Relaxed structures: Hf3TiO8

In Hf3TiO8, every Hf atom was replaced by Si or Zr. Each began in the structure of Hf3TiO8, and the atoms and the lattice relaxed within its symmetry.

TiSi3O8 (C222), relaxed in PBEsol (VASP):
{"group": "C222", "cell": {"a": 5.046, "b": 8.776, "c": 5.054}, "sites": [["O", "4g", 0, 0.2101, 0], ["O", "4h", 0, 0.28, 0.5], ["O", "8l", 0.2421, 0.049, 0.7616], ["Si", "2a", 0, 0, 0], ["Si", "4k", 0.25, 0.25, 0.7557], ["Ti", "2c", 0, 0.5, 0.5]]}
